Relaxed structures: AlGa3O6

Biaxial strain was applied to AlGa3O6 in the (0001) plane. Positive strain is tensile. The atoms and the rest of the lattice relaxed, so that the only stress is the imposed one.

AlGa3O6 (R3), +1% biaxial strain in the (0001) plane, relaxed in r2SCAN (VASP):
{"group": "R3", "cell": {"a": 4.987, "c": 13.258}, "sites": [["Al", "3a", 0, 0, 0.3507], ["Ga", "3a", 0, 0, 0.141], ["Ga", "3a", 0, 0, 0.6448], ["Ga", "3a", 0, 0, 0.8557], ["O", "9b", 0.0308, 0.35, 0.4165], ["O", "9b", 0.0376, 0.6708, 0.9194]]}

AlGa3O6 (R3), +1% biaxial strain in the (0001) plane, relaxed in PBEsol (VASP):
{"group": "R3", "cell": {"a": 4.997, "c": 13.251}, "sites": [["Al", "3a", 0, 0, 0.3509], ["Ga", "3a", 0, 0, 0.1401], ["Ga", "3a", 0, 0, 0.6442], ["Ga", "3a", 0, 0, 0.8562], ["O", "9b", 0.0311, 0.3508, 0.4167], ["O", "9b", 0.0377, 0.6708, 0.9195]]}

AlGa3O6 (R3), +2% biaxial strain in the (0001) plane, relaxed in r2SCAN (VASP):
{"group": "R3", "cell": {"a": 5.037, "c": 13.169}, "sites": [["Al", "3a", 0, 0, 0.3512], ["Ga", "3a", 0, 0, 0.1402], ["Ga", "3a", 0, 0, 0.6441], ["Ga", "3a", 0, 0, 0.8564], ["O", "9b", 0.0309, 0.3504, 0.4166], ["O", "9b", 0.0379, 0.6708, 0.9194]]}

AlGa3O6 (R3), +2% biaxial strain in the (0001) plane, relaxed in PBEsol (VASP):
{"group": "R3", "cell": {"a": 5.047, "c": 13.162}, "sites": [["Al", "3a", 0, 0, 0.3514], ["Ga", "3a", 0, 0, 0.1394], ["Ga", "3a", 0, 0, 0.6436], ["Ga", "3a", 0, 0, 0.8568], ["O", "9b", 0.0312, 0.3512, 0.4168], ["O", "9b", 0.0379, 0.6707, 0.9195]]}

AlGa3O6 (R3), +3% biaxial strain in the (0001) plane, relaxed in r2SCAN (VASP):
{"group": "R3", "cell": {"a": 5.086, "c": 13.086}, "sites": [["Al", "3a", 0, 0, 0.3516], ["Ga", "3a", 0, 0, 0.1397], ["Ga", "3a", 0, 0, 0.6435], ["Ga", "3a", 0, 0, 0.8569], ["O", "9b", 0.0309, 0.3509, 0.4166], ["O", "9b", 0.0381, 0.6707, 0.9195]]}

AlGa3O6 (R3), +3% biaxial strain in the (0001) plane, relaxed in PBEsol (VASP):
{"group": "R3", "cell": {"a": 5.096, "c": 13.077}, "sites": [["Al", "3a", 0, 0, 0.6482], ["Ga", "3a", 0, 0, 0.1426], ["Ga", "3a", 0, 0, 0.357], ["Ga", "3a", 0, 0, 0.8611], ["O", "9b", 0.004, 0.7048, 0.7471], ["O", "9b", 0.0128, 0.315, 0.2499]]}

AlGa3O6 (R3), +3% biaxial strain in the (0001) plane, other dimensions held, relaxed in r2SCAN (VASP):
{"group": "R3", "cell": {"a": 5.086, "c": 13.346}, "sites": [["Al", "3a", 0, 0, 0.351], ["Ga", "3a", 0, 0, 0.1406], ["Ga", "3a", 0, 0, 0.6446], ["Ga", "3a", 0, 0, 0.8564], ["O", "9b", 0.0307, 0.3509, 0.4164], ["O", "9b", 0.0377, 0.6705, 0.9194]]}

AlGa3O6 (R3), +3% biaxial strain in the (0001) plane, other dimensions held, relaxed in PBEsol (VASP):
{"group": "R3", "cell": {"a": 5.096, "c": 13.342}, "sites": [["Al", "3a", 0, 0, 0.6489], ["Ga", "3a", 0, 0, 0.1432], ["Ga", "3a", 0, 0, 0.3559], ["Ga", "3a", 0, 0, 0.8603], ["O", "9b", 0.0038, 0.7045, 0.7472], ["O", "9b", 0.0127, 0.315, 0.2501]]}
